Relaxed structures from a DFT study of Ti on Cd's site in CdSe (P63mc)

They can include metastable forms and reference structures, such as a clean host or a free molecule. Learned potentials proposed many of the starting structures, and made any amorphous part.

A periodic cell (Cd23Se24Ti, charge +1, atomic moments summing to 0.9 μB), relaxed in DD-RSH-CAM:
48
Lattice="8.6326 0 -7.0431 -4.3163 7.476 -7.0431 4.3163 7.476 7.0431" pbc="T T T"
Se 2.157 8.696 -7.956
Se 4.312 4.965 -7.923
Se 6.432 8.721 -7.935
Cd 4.295 2.497 -7.018
Cd 2.147 6.186 -7.047
Cd 6.42 6.252 -7.008
Cd 8.624 9.909 -7.041
Cd 0.051 9.983 -7.041
Cd 4.274 9.991 -7.033
Cd 6.525 13.728 -7.049
Se 8.649 2.493 -4.58
Se 4.329 2.505 -4.375
Se -2.148 6.247 -4.358
Se 2.144 6.22 -4.396
Se 6.497 6.211 -4.383
Se 8.622 9.941 -4.391
Se 0.032 9.954 -4.405
Se 4.321 9.991 -4.393
Se 6.506 13.695 -4.411
Cd 6.475 1.222 -3.562
Cd -0.004 4.952 -3.551
Cd 4.316 5.02 -3.523
Cd 8.674 4.969 -3.53
Cd 2.201 8.702 -3.515
Cd 6.445 8.703 -3.519
Cd -2.138 8.761 -3.528
Cd -0.013 12.434 -3.518
Cd 8.663 12.427 -3.526
Cd 4.326 12.497 -3.521
Se 4.29 4.978 -0.878
Se 8.666 5.003 -0.891
Se 2.164 8.687 -0.868
Se 6.504 8.682 -0.872
Se -0.001 12.419 -0.872
Se 4.286 12.459 -0.874
Se 2.085 1.266 -0.817
Se -0.042 4.888 -0.829
Se 10.935 8.826 -0.837
Ti 0.074 2.522 -0.059
Cd 2.15 6.219 0.043
Cd 6.473 6.178 0.005
Cd 4.346 9.954 -0.026
Cd 2.125 13.659 0.051
Se 4.351 9.95 2.635
Se 6.464 6.219 2.656
Se 2.171 6.256 2.676
Cd 6.51 8.7 3.511
Cd 2.17 8.772 3.522

A periodic cell (Cd23Se24Ti, atomic moments summing to 1.7 μB), relaxed in DD-RSH-CAM:
48
Lattice="8.6326 0 -7.0431 -4.3163 7.476 -7.0431 4.3163 7.476 7.0431" pbc="T T T"
Cd 4.366 4.96 -10.568
Cd 2.137 8.699 -10.562
Se 4.34 4.977 -7.917
Se 2.142 8.688 -7.916
Se 6.443 8.742 -7.925
Cd -2.205 6.268 -7.052
Cd -0.015 9.937 -7.066
Ti 8.566 2.544 -7.004
Cd 2.159 6.179 -7.049
Cd 6.496 6.26 -7.044
Cd 4.27 9.986 -7.043
Se 4.318 2.505 -4.386
Se 8.614 2.488 -4.4
Se 2.155 6.214 -4.401
Se 6.505 6.215 -4.396
Se -2.146 6.254 -4.402
Se 0.031 9.949 -4.41
Se 8.629 9.948 -4.396
Se 4.329 9.992 -4.397
Se 6.511 13.693 -4.398
Cd 2.193 1.224 -3.491
Cd -0.018 4.967 -3.53
Cd 4.328 5.013 -3.515
Cd 8.679 4.965 -3.51
Cd 2.203 8.701 -3.527
Cd 6.454 8.702 -3.522
Cd -2.151 8.762 -3.53
Cd -0.015 12.431 -3.526
Cd 4.33 12.499 -3.521
Se -0.006 4.976 -0.875
Se 4.296 4.968 -0.869
Se 8.659 4.998 -0.866
Se 2.184 8.727 -0.879
Se 6.462 8.684 -0.874
Se 10.787 8.757 -0.854
Se 0 12.424 -0.879
Se 4.282 12.48 -0.874
Se 2.073 1.295 -0.844
Cd 2.139 6.243 0.002
Cd 6.47 6.177 0.006
Cd 10.835 6.255 -0.003
Cd 0.001 9.917 -0.002
Cd 4.347 9.991 0
Cd 8.589 9.964 0.007
Se 2.173 6.251 2.65
Se 4.345 9.958 2.647
Se 6.467 6.222 2.654
Cd 2.172 8.756 3.538
